Relaxed structures: Sc2SnN

In Sc2SnN, every N atom was replaced by C, O or As. Each began in the structure of Sc2SnN, and the atoms and the lattice relaxed within its symmetry.

Sc2SnN (R-3m), relaxed in MS-PBEl (VASP):
{"group": "R-3m", "cell": {"a": 3.313, "c": 21.728}, "sites": [["N", "3b", 0, 0, 0.5], ["Sc", "6c", 0, 0, 0.2217], ["Sn", "3a", 0, 0, 0]]}

Sc2SnN (R-3m), relaxed in r2SCAN+D3(BJ)-ATM (our DFT code):
{"group": "R-3m", "cell": {"a": 3.286, "c": 21.56}, "sites": [["N", "3b", 0, 0, 0.5], ["Sc", "6c", 0, 0, 0.2212], ["Sn", "3a", 0, 0, 0]]}

Sc2SnC (R-3m), relaxed in PBEsol (our DFT code):
{"group": "R-3m", "cell": {"a": 3.335, "c": 22.168}, "sites": [["C", "3b", 0, 0, 0.5], ["Sc", "6c", 0, 0, 0.2209], ["Sn", "3a", 0, 0, 0]]}

Sc2SnC (R-3m), relaxed in MS-PBEl (VASP):
{"group": "R-3m", "cell": {"a": 3.393, "c": 22.328}, "sites": [["C", "3b", 0, 0, 0.5], ["Sc", "6c", 0, 0, 0.2213], ["Sn", "3a", 0, 0, 0]]}

Sc2SnC (R-3m), relaxed in r2SCAN+D3(BJ)-ATM (our DFT code):
{"group": "R-3m", "cell": {"a": 3.363, "c": 22.133}, "sites": [["C", "3b", 0, 0, 0.5], ["Sc", "6c", 0, 0, 0.2212], ["Sn", "3a", 0, 0, 0]]}

Sc2SnO (R-3m), relaxed in PBEsol (our DFT code):
{"group": "R-3m", "cell": {"a": 3.28, "c": 21.068}, "sites": [["O", "3b", 0, 0, 0.5], ["Sc", "6c", 0, 0, 0.2216], ["Sn", "3a", 0, 0, 0]]}

Sc2SnO (R-3m), relaxed in MS-PBEl (VASP):
{"group": "R-3m", "cell": {"a": 3.32, "c": 21.437}, "sites": [["O", "3b", 0, 0, 0.5], ["Sc", "6c", 0, 0, 0.223], ["Sn", "3a", 0, 0, 0]]}

Sc2SnO (R-3m), relaxed in r2SCAN+D3(BJ)-ATM (our DFT code):
{"group": "R-3m", "cell": {"a": 3.301, "c": 21.109}, "sites": [["O", "3b", 0, 0, 0.5], ["Sc", "6c", 0, 0, 0.2219], ["Sn", "3a", 0, 0, 0]]}

Sc2SnAs (R-3m), relaxed in MS-PBEl (VASP):
{"group": "R-3m", "cell": {"a": 3.781, "c": 22.21}, "sites": [["As", "3b", 0, 0, 0.5], ["Sc", "6c", 0, 0, 0.2374], ["Sn", "3a", 0, 0, 0]]}

Sc2SnAs (R-3m), relaxed in r2SCAN+D3(BJ)-ATM (our DFT code):
{"group": "R-3m", "cell": {"a": 3.764, "c": 21.919}, "sites": [["As", "3b", 0, 0, 0.5], ["Sc", "6c", 0, 0, 0.2373], ["Sn", "3a", 0, 0, 0]]}
